Sb3TeSe (P2/m)

This crystal was modelled from Sb3Te2 (R-3m) by replacing 50% of the Te by Se in an ordered pattern.

Method
The geometry is from r2SCAN (VASP, 450 eV cutoff) under symmetry constraints. Values from PBEsol (VASP), the machine-learned potential PET-MAD-S 1.6 and SG4 (VASP) follow a separate relaxation.

Computing times, on virtual CPUs of a shared Intel Xeon server
Method | k-points | One run
r2SCAN (VASP) | 10×6×5 | 3 min on 6 CPUs
PBEsol (VASP) | 10×6×5 | 4.9 min on 1 CPU
SG4 (VASP) | 10×6×5 | 2.4 min on 2 CPUs
PET-MAD-S 1.6 | n/a | under 1 s on 1 CPU
One run is the wall time to compute the 10-atom cell from scratch, at fixed geometry with those k-points, plus any analysis of its bands, orbitals and charges, which differs between methods.

SG4 is a GGA for solids, built on the semiclassical atom's expansion to fourth order. The density of states is a broadened average over interpolated bands, and can be 20% or more from the value at the Fermi level itself. The k-mesh alone changes the proportions of a cell here by 7.1%, so axial ratios and single lattice constants are uncertain by about that much.

Structure
data_Sb3TeSe
_symmetry_space_group_name_H-M 'P2/m'
_symmetry_Int_Tables_number 10
_cell_length_a 7.263
_cell_length_b 4.161
_cell_length_c 10.55
_cell_angle_alpha 90
_cell_angle_beta 106.6
_cell_angle_gamma 90
loop_
_atom_site_label
_atom_site_fract_x
_atom_site_fract_y
_atom_site_fract_z
Sb1 0 0 0
Sb2 0.5 0.5 0
Sb3 0.2021 0 0.5879
Sb4 0.2985 0.5 0.4284
Se1 0.1072 0.5 0.8458
Te1 0.4077 0 0.1864

Properties
Method | Formation energy (eV/atom) | Volume per atom (Å³) | Bulk modulus (GPa) | Density of states within 0.4 eV of E_F (states/eV per atom)
r2SCAN | −0.081 | 30.55 | n/a | 0.42
PBEsol | −0.082 | 28.72 | n/a | 0.48
PET-MAD-S 1.6 | −0.104 | 29.98 | 43 | n/a
SG4 | −0.086 | 28.03 | n/a | 0.48

It has no band gap in r2SCAN.

Stability
At 0 K, PET-MAD-S 1.6 finds it unstable, with imaginary vibration in a supercell of 80 atoms (down to 28i cm⁻¹).